Relaxed structures: SiZrO4

In strained SiZrO4, one Zr atom in 5 was replaced by Ti or Ta. All runs used one cell of 30 atoms, in which the atoms and the lattice normal to the strained plane relaxed.

SiZrO4 (I-4m2), under -3.6% of biaxial strain in the (001) plane (on the ordered crystal's own axes), relaxed in PBE (VASP):
{"group": "I-4m2", "cell": {"a": 3.618, "c": 10.313}, "sites": [["O", "4e", 0, 0, 0.1725], ["O", "4f", 0, 0.5, 0.5314], ["Si", "2a", 0, 0, 0], ["Zr", "2d", 0, 0.5, 0.75]]}

Ti substituting for Zr in SiZrO4 (I-4m2), under -3.6% of biaxial strain in the (001) plane (on the ordered crystal's own axes), 1 in 5, relaxed in PBE (VASP):
{"group": "I-4", "cell": {"a": 8.09, "c": 10.144}, "sites": [["O", "4e", 0, 0, 0.1738], ["O", "4f", 0, 0.5, 0.5369], ["O", "8g", 0.0905, 0.694, 0.6801], ["O", "8g", 0.0941, 0.6966, 0.329], ["O", "8g", 0.0964, 0.2023, 0.0289], ["O", "8g", 0.1072, 0.1975, 0.4679], ["Si", "2a", 0, 0, 0], ["Si", "8g", 0.0981, 0.6976, 0.5031], ["Ti", "2d", 0, 0.5, 0.75], ["Zr", "8g", 0.1051, 0.2003, 0.2482]]}

Ta substituting for Zr in SiZrO4 (I-4m2), under -3.6% of biaxial strain in the (001) plane (on the ordered crystal's own axes), 1 in 5, spin-polarized, relaxed in PBE (VASP):
{"group": "I-4", "cell": {"a": 8.09, "c": 10.258}, "sites": [["O", "4e", 0, 0, 0.1719], ["O", "4f", 0, 0.5, 0.5405], ["O", "8g", 0.0963, 0.6951, 0.3302], ["O", "8g", 0.0976, 0.2017, 0.029], ["O", "8g", 0.0998, 0.6986, 0.6774], ["O", "8g", 0.1022, 0.1997, 0.4701], ["Si", "2a", 0, 0, 0], ["Si", "8g", 0.1017, 0.7021, 0.5019], ["Ta", "2d", 0, 0.5, 0.75], ["Zr", "8g", 0.0991, 0.2013, 0.2481]]}
